Relaxed structures: YSc2InN4

In YSc2InN4, every In atom was replaced by Al or Ga. Each began in the structure of YSc2InN4, and the atoms and the lattice relaxed within its symmetry.

YSc2GaN4 (P4mm), held on the lattice of YSc2InN4, relaxed in PBE (VASP):
{"group": "P4mm", "cell": {"a": 3.304, "c": 9.395}, "sites": [["Ga", "1a", 0, 0, 0.5299], ["N", "1a", 0, 0, 0.2264], ["N", "1a", 0, 0, 0.7442], ["N", "1b", 0.5, 0.5, 0.5109], ["N", "1b", 0.5, 0.5, 0.983], ["Sc", "1a", 0, 0, 0.9952], ["Sc", "1b", 0.5, 0.5, 0.7533], ["Y", "1b", 0.5, 0.5, 0.2571]]}
